In4P2NSb (Cm)

This crystal was modelled from Ga4P2AsSb (Cm; itself made from Ga2PAs by substitution) by replacing Ga by In, then replacing As by N.

r2SCAN: meta-GGA DFT (our DFT code), gave the structure
PBEsol: plane-wave DFT (Quantum ESPRESSO), relaxed for itself
PET-MAD-S 1.6: machine-learned potential, relaxed for itself

Computing times, on virtual CPUs of a shared Intel Xeon (Granite Rapids) server
Method | k-points | One run
r2SCAN (our DFT code) | 9×9×5 | 3 min on 4 CPUs
PBEsol (Quantum ESPRESSO) | 9×9×5 | not given
HSE06+D3(BJ) (our DFT code) | 5×5×3 | 6.3 min on 4 CPUs
PET-MAD-S 1.6 | n/a | under 1 s on 1 CPU
One run is the wall time to compute the 8-atom cell from scratch, at fixed geometry with those k-points, plus any analysis of its bands, orbitals and charges, which differs between methods.

The formation energy's elemental references include orthorhombic P.

The crystal is monoclinic (Cm). Its primitive cell in JSON:
{"lattice_angstrom": [[6.8031, -2.0566, -0.0425], [6.8031, 2.0566, -0.0425], [-1.2817, 0.0, 7.0663]], "species": ["P", "P", "In", "In", "In", "In", "N", "Sb"], "fractional": [[0.445, 0.445, 0.8306], [0.9309, 0.9309, 0.287], [0.0268, 0.0268, 0.0061], [0.2544, 0.2544, 0.8088], [0.4772, 0.4772, 0.4936], [0.7401, 0.7401, 0.1987], [0.1902, 0.1902, 0.0657], [0.6853, 0.6853, 0.5595]]}

Formation energy (eV/atom): r2SCAN gives −0.141, PBEsol gives −0.013, PET-MAD-S 1.6 gives −0.150
Volume per atom (Å³): r2SCAN gives 24.69, PBEsol gives 24.37, PET-MAD-S 1.6 gives 24.55
Bulk modulus (GPa): PET-MAD-S 1.6 gives 68

It has no band gap in r2SCAN.

At 0 K, PET-MAD-S 1.6 finds no imaginary vibration in a supercell of 64 atoms.